Magnetic moments of Dy12Co2In3 (I4/mmm)

The starting structure is that of Er12Fe2In3 (I4/mmm), with Er replaced by Dy, and Fe replaced by Co.

Method
VASP relaxed the atoms and the lattice in PBE, with PBE PAW potentials (Co, In_d, Dy_3), a 520 eV cutoff, Gaussian smearing of 0.1 eV and 4×4×4 k-points along the computed cell's own vectors. The spins are collinear and spin–orbit coupling is left out, so no moment has an orbital part. An atom's moment is the part within a sphere round it, so the atoms' moments needn't add up to the cell's.

Computing times, on virtual CPUs of a shared server
Method | k-points | Work | Runs | Total CPU time
PBE (VASP) | 4×4×4 | 1 cell of 17 atoms, relaxed | 5 | 2.7 h
A total includes any relaxation, mostly from another method's geometry, and further runs for band edges, spin states, other properties or references, whose cells and meshes can differ.

The 4f electrons of Dy are frozen in the core, as in Dy³⁺, so no computed moment includes theirs. By Hund's rules the free ion has 10 μB, from spin and orbit together, and a crystal's field can lower that. The PBE formation energy is against the pure elements, each relaxed by the same method, and has no fitted corrections. In a test on known compounds, such values lay typically 0.05 eV per atom from measured enthalpies, and over 0.18 in one case of ten. It doesn't show whether the crystal is stable against other compounds.

Results
Net spin moment of the 17-atom cell, without the 4f electrons of Dy: PBE gives 0.00 μB
Formation energy: PBE gives −0.271 eV/atom
Volume: PBE gives 27.25 Å³ per atom

In PBE the state given has no atom with a moment of 0.1 μB or more, and no gap or one of under 0.1 eV. Its spins started with sizes of 2.5 μB on Co. The crystal was first relaxed from a start with parallel spins, and one other pattern of signs was then tried at that geometry. That ended with much the same moments as the first. An order that wasn't tried may lie lower. The relaxation kept the symmetry of the atoms and their starting spins. Any distortions of under 0.02 Å were then averaged out.

Structure
The crystal is tetragonal (I4/mmm). Its 17-atom cell in JSON:
{"lattice_angstrom": [[-4.7994, 4.7994, 5.028], [4.7994, -4.7994, 5.028], [4.7994, 4.7994, -5.028]], "species": ["Co", "Co", "In", "In", "In", "Dy", "Dy", "Dy", "Dy", "Dy", "Dy", "Dy", "Dy", "Dy", "Dy", "Dy", "Dy"], "fractional": [[0.3556, 0.3556, 0.0], [0.6444, 0.6444, 0.0], [0.0, 0.0, 0.0], [0.5, 0.0, 0.5], [0.0, 0.5, 0.5], [0.3147, 0.3147, 0.6295], [0.6853, 0.6853, 0.3705], [0.3147, 0.6853, 0.0], [0.6853, 0.3147, 0.0], [0.4534, 0.2044, 0.249], [0.5466, 0.7956, 0.751], [0.9555, 0.2044, 0.751], [0.2044, 0.9555, 0.751], [0.0445, 0.7956, 0.249], [0.7956, 0.0445, 0.249], [0.2044, 0.4534, 0.249], [0.7956, 0.5466, 0.751]]}

Spin moments in μB, without the 4f electrons of Dy, in the same order of atoms:
PBE: 0.00 0.00 0.00 0.00 0.00 0.00 0.00 0.00 0.00 0.00 0.00 0.00 0.00 0.00 0.00 0.00 0.00